Relaxed structures: VNi8

Films of VNi8 were cut with (100), (110) or (101) faces. Each has the bulk's composition, and bare surfaces. Indices refer to the conventional cell of the ordered crystal (I4/mmm). On the cubic axes of the simpler crystal in which V and Ni aren't told apart, (100) is of the type {110}, (110) is of the type {100} and (101) is of the type {311}. The in-plane lattice was held at the bulk's, and all atoms relaxed.

The (100) surface of VNi8 (I4/mmm), 11.1 Å film, spin-polarized, relaxed in r2SCAN (doubtful):
27
Lattice="7.4167 0 0 0 3.4797 0 0 0 22.8482" pbc="T T F"
Ni 2.48 0 6.544
Ni 4.936 0 6.544
Ni 0 0 6.57
V 3.708 1.74 7.642
Ni 1.226 1.74 7.715
Ni 6.191 1.74 7.715
Ni 2.484 0 8.944
Ni 4.932 0 8.944
Ni 0 0 8.975
Ni 1.232 1.74 10.201
Ni 3.708 1.74 10.176
Ni 6.185 1.74 10.201
V 0 0 11.424
Ni 2.475 0 11.424
Ni 4.942 0 11.424
Ni 1.232 1.74 12.647
Ni 6.185 1.74 12.647
Ni 3.708 1.74 12.672
Ni 0 0 13.873
Ni 2.484 0 13.905
Ni 4.932 0 13.905
Ni 1.226 1.74 15.134
Ni 6.191 1.74 15.134
V 3.708 1.74 15.207
Ni 0 0 16.278
Ni 2.48 0 16.304
Ni 4.936 0 16.304

The (100) surface of VNi8 (I4/mmm), 11.1 Å film, spin-polarized, relaxed in PBEsol:
27
Lattice="7.3761 0 0 0 3.4754 0 0 0 22.8482" pbc="T T F"
Ni 0 0 6.606
Ni 2.466 0 6.568
Ni 4.91 0 6.568
Ni 1.227 1.738 7.732
V 3.688 1.738 7.687
Ni 6.149 1.738 7.732
Ni 0 0 8.978
Ni 2.469 0 8.962
Ni 4.907 0 8.962
Ni 1.224 1.738 10.209
Ni 3.688 1.738 10.179
Ni 6.152 1.738 10.209
V 0 0 11.424
Ni 2.457 0 11.424
Ni 4.919 0 11.424
Ni 1.224 1.738 12.639
Ni 6.152 1.738 12.639
Ni 3.688 1.738 12.669
Ni 0 0 13.87
Ni 2.469 0 13.886
Ni 4.907 0 13.886
Ni 1.227 1.738 15.116
Ni 6.149 1.738 15.116
V 3.688 1.738 15.162
Ni 0 0 16.242
Ni 2.466 0 16.28
Ni 4.91 0 16.28

The (110) surface of VNi8 (I4/mmm), 10.4 Å film, spin-polarized, relaxed in r2SCAN:
18
Lattice="3.4797 0 0 -1.7398 5.2444 0 0 0 21.6833" pbc="T T F"
Ni 0 0 6.508
Ni 1.74 1.763 6.56
Ni 0 3.481 6.56
V 1.74 0 8.147
Ni 0 1.74 8.23
Ni 1.74 3.504 8.23
Ni 0 0 9.955
Ni 1.74 1.741 9.97
Ni 0 3.504 9.97
Ni 1.74 0 11.728
Ni 0 1.741 11.713
Ni 1.74 3.504 11.713
V 0 0 13.537
Ni 1.74 1.74 13.453
Ni 0 3.504 13.453
Ni 0 1.763 15.124
Ni 1.74 3.481 15.124
Ni 1.74 0 15.175

The (110) surface of VNi8 (I4/mmm), 10.4 Å film, spin-polarized, relaxed in PBEsol:
18
Lattice="3.4754 0 0 -1.7377 5.2157 0 0 0 21.6833" pbc="T T F"
Ni 0 0 6.531
Ni 1.738 1.746 6.572
Ni 0 3.47 6.572
V 1.738 0 8.182
Ni 0 1.734 8.239
Ni 1.738 3.481 8.239
Ni 0 0 9.961
Ni 1.738 1.73 9.973
Ni 0 3.486 9.973
Ni 1.738 0 11.722
Ni 0 1.73 11.71
Ni 1.738 3.486 11.71
Ni 1.738 1.734 13.444
Ni 0 3.481 13.444
V 0 0 13.501
Ni 0 1.746 15.111
Ni 1.738 3.47 15.111
Ni 1.738 0 15.152

The (101) surface of VNi8 (I4/mmm), 9.4 Å film, spin-polarized, relaxed in r2SCAN (doubtful):
27
Lattice="5.5254 0.0021 0 -0.55 5.498 0 0 0 21.3909" pbc="T T F"
Ni 1.107 0.673 6.573
Ni 2.744 2.518 6.614
Ni 4.417 4.332 6.573
V 4.401 1.02 7.496
Ni 0.542 2.823 7.531
Ni 2.22 4.679 7.531
Ni 2.221 1.323 8.611
Ni 3.881 3.158 8.611
Ni 0.011 4.991 8.58
Ni -0.013 1.659 9.629
Ni 3.323 5.348 9.629
Ni 1.657 3.501 9.658
Ni 1.663 0.169 10.695
V 3.318 1.999 10.695
Ni 4.973 3.829 10.695
Ni 4.979 0.497 11.733
Ni 1.124 2.337 11.762
Ni 2.763 4.148 11.762
Ni 2.755 0.84 12.78
Ni 4.415 2.675 12.78
Ni 0.55 4.503 12.811
Ni 0.569 1.173 13.86
V 2.235 2.979 13.895
Ni 3.865 4.817 13.86
Ni 3.892 1.48 14.777
Ni 0.004 3.323 14.818
Ni 1.669 5.164 14.818

The (101) surface of VNi8 (I4/mmm), 9.4 Å film, spin-polarized, relaxed in PBEsol:
27
Lattice="5.4975 0 0 -0.5493 5.47 0 0 0 21.3909" pbc="T T F"
Ni 1.085 0.673 6.591
Ni 2.759 2.477 6.609
Ni 4.387 4.323 6.591
V 4.396 0.997 7.541
Ni 0.532 2.811 7.535
Ni 2.204 4.66 7.535
Ni 2.207 1.312 8.611
Ni 3.863 3.143 8.611
Ni 0.013 4.961 8.6
Ni -0.013 1.65 9.631
Ni 3.305 5.318 9.631
Ni 1.656 3.475 9.661
Ni 1.658 0.172 10.695
V 3.3 1.988 10.695
Ni 4.943 3.804 10.695
Ni 4.945 0.5 11.73
Ni 1.116 2.325 11.76
Ni 2.747 4.127 11.76
Ni 2.737 0.832 12.78
Ni 4.394 2.663 12.78
Ni 0.541 4.484 12.791
V 2.205 2.979 13.85
Ni 0.571 1.164 13.856
Ni 3.847 4.786 13.856
Ni 3.842 1.498 14.781
Ni 0.019 3.302 14.8
Ni 1.665 5.122 14.8
